Relaxed structures: MgZn3Cd2S2Se4

In MgZn3Cd2S2Se4, every Cd atom was replaced by Mn or Hg. Each began in the structure of MgZn3Cd2S2Se4, and the atoms and the lattice relaxed within its symmetry.

MgZn3Cd2S2Se4 (Cm), relaxed in r2SCAN (VASP):
{"group": "Cm", "cell": {"a": 21.346, "b": 4.056, "c": 6.683, "beta": 90.12}, "sites": [["Cd", "2a", 0.1153, 0, 0.9965], ["Cd", "2a", 0.3855, 0.5, 0.4948], ["Mg", "2a", 0.2266, 0, 0.5094], ["S", "2a", 0.2302, 0, 0.8818], ["S", "2a", 0.2729, 0.5, 0.3642], ["Se", "2a", 0.0489, 0.5, 0.8603], ["Se", "2a", 0.1122, 0, 0.3925], ["Se", "2a", 0.3848, 0.5, 0.891], ["Se", "2a", 0.4502, 0, 0.3582], ["Zn", "2a", 0.0561, 0.5, 0.4962], ["Zn", "2a", 0.2753, 0.5, 0.0107], ["Zn", "2a", 0.442, 0, 0.9945]]}

MgMn2Zn3S2Se4 (Cm), spin-polarized, relaxed in PBEsol (VASP):
{"group": "Cm", "cell": {"a": 20.755, "b": 3.983, "c": 6.529, "beta": 90.16}, "sites": [["Mg", "2a", 0.2265, 0, 0.5122], ["Mn", "2a", 0.1163, 0, 0.9938], ["Mn", "2a", 0.3844, 0.5, 0.493], ["S", "2a", 0.2262, 0, 0.891], ["S", "2a", 0.2777, 0.5, 0.3694], ["Se", "2a", 0.0544, 0.5, 0.8697], ["Se", "2a", 0.1106, 0, 0.3753], ["Se", "2a", 0.3858, 0.5, 0.8752], ["Se", "2a", 0.4446, 0, 0.3679], ["Zn", "2a", 0.0545, 0.5, 0.4963], ["Zn", "2a", 0.2756, 0.5, 0.0115], ["Zn", "2a", 0.4435, 0, 0.9947]]}

MgZn3Hg2S2Se4 (Cm), relaxed in PBEsol (VASP):
{"group": "Cm", "cell": {"a": 21.212, "b": 4.046, "c": 6.678, "beta": 90.06}, "sites": [["Hg", "2a", 0.1158, 0, 0.9984], ["Hg", "2a", 0.3847, 0.5, 0.4989], ["Mg", "2a", 0.2272, 0, 0.5126], ["S", "2a", 0.2314, 0, 0.8845], ["S", "2a", 0.272, 0.5, 0.3628], ["Se", "2a", 0.049, 0.5, 0.8558], ["Se", "2a", 0.1118, 0, 0.3934], ["Se", "2a", 0.385, 0.5, 0.893], ["Se", "2a", 0.4498, 0, 0.3546], ["Zn", "2a", 0.0556, 0.5, 0.4921], ["Zn", "2a", 0.2751, 0.5, 0.0124], ["Zn", "2a", 0.4425, 0, 0.9914]]}

MgMn2Zn3S2Se4 (Cm), held on the lattice of MgZn3Cd2S2Se4, spin-polarized, relaxed in r2SCAN (VASP):
{"group": "Cm", "cell": {"a": 21.347, "b": 4.056, "c": 6.684, "beta": 90.13}, "sites": [["Mg", "2a", 0.2261, 0, 0.5096], ["Mn", "2a", 0.1156, 0, 0.994], ["Mn", "2a", 0.3849, 0.5, 0.4923], ["S", "2a", 0.2263, 0, 0.8874], ["S", "2a", 0.2771, 0.5, 0.3694], ["Se", "2a", 0.0529, 0.5, 0.8679], ["Se", "2a", 0.1112, 0, 0.3792], ["Se", "2a", 0.3855, 0.5, 0.8789], ["Se", "2a", 0.4462, 0, 0.3668], ["Zn", "2a", 0.055, 0.5, 0.4969], ["Zn", "2a", 0.2758, 0.5, 0.0113], ["Zn", "2a", 0.4433, 0, 0.9964]]}

MgMn2Zn3S2Se4 (Cm), held on the lattice of MgZn3Cd2S2Se4, spin-polarized, relaxed in PBEsol (VASP):
{"group": "Cm", "cell": {"a": 21.193, "b": 4.038, "c": 6.65, "beta": 90.15}, "sites": [["Mg", "2a", 0.2264, 0, 0.511], ["Mn", "2a", 0.1158, 0, 0.9942], ["Mn", "2a", 0.3848, 0.5, 0.4926], ["S", "2a", 0.2255, 0, 0.8913], ["S", "2a", 0.2785, 0.5, 0.3695], ["Se", "2a", 0.054, 0.5, 0.8692], ["Se", "2a", 0.1106, 0, 0.3755], ["Se", "2a", 0.3856, 0.5, 0.8753], ["Se", "2a", 0.445, 0, 0.3677], ["Zn", "2a", 0.0544, 0.5, 0.4966], ["Zn", "2a", 0.2758, 0.5, 0.0117], ["Zn", "2a", 0.4435, 0, 0.9954]]}
